Relaxed structures: IrPtSi2

Films of IrPtSi2 with (100) faces were cut to different thicknesses. Each has the bulk's composition, and bare surfaces. Indices refer to the conventional cell of the ordered crystal (Pmn21). The in-plane lattice was held at the bulk's, and all atoms relaxed.

IrPtSi2 (Pmn21), relaxed in PBEsol (GPAW):
{"group": "Pmn2_1", "cell": {"a": 3.543, "b": 5.427, "c": 6.031}, "sites": [["Ir", "2a", 0, 0.2498, 0.7001], ["Pt", "2a", 0, 0.7513, 0.8024], ["Si", "2a", 0, 0.4325, 0.0788], ["Si", "2a", 0, 0.9256, 0.4188]]}

The (100) surface of IrPtSi2 (Pmn21), 3.5 Å film, relaxed in PBEsol (GPAW):
8
Lattice="5.4272 0 0 0 6.0304 0 0 0 14.7718" pbc="T T F"
Si 0 0 6.16
Si 2.714 3.015 6.16
Pt 1.357 1.508 7.386
Ir 4.07 1.508 7.386
Ir 1.357 4.523 7.386
Pt 4.07 4.523 7.386
Si 2.714 0 8.612
Si 0 3.015 8.612

The (100) surface of IrPtSi2 (Pmn21), 5.3 Å film, relaxed in PBEsol (GPAW):
12
Lattice="5.4272 0 0 0 6.0304 0 0 0 16.5435" pbc="T T F"
Si 5.053 0.384 6.567
Si 2.322 2.662 6.595
Pt 4.124 4.247 6.594
Ir 1.398 4.795 6.627
Pt 1.339 1.236 8.272
Ir 4.055 1.735 8.272
Si 0.325 3.531 8.272
Si 2.996 5.503 8.272
Si 2.322 2.662 9.948
Pt 4.124 4.247 9.949
Ir 1.398 4.795 9.917
Si 5.053 0.384 9.977

The (100) surface of IrPtSi2 (Pmn21), 7.1 Å film, relaxed in PBEsol (GPAW):
16
Lattice="5.4272 0 0 0 6.0304 0 0 0 18.3153" pbc="T T F"
Si 5.109 0.363 6.537
Si 2.382 2.688 6.572
Pt 4.196 4.246 6.619
Ir 1.467 4.802 6.703
Pt 1.375 1.22 8.217
Ir 4.094 1.758 8.156
Si 0.378 3.516 8.308
Si 3.087 5.53 8.288
Si 5.049 0.5 10.007
Si 2.34 2.515 10.027
Pt 4.052 4.235 10.098
Ir 1.334 4.773 10.159
Ir 3.96 1.787 11.612
Pt 1.231 1.23 11.697
Si 3.046 5.704 11.743
Si 0.319 3.378 11.779
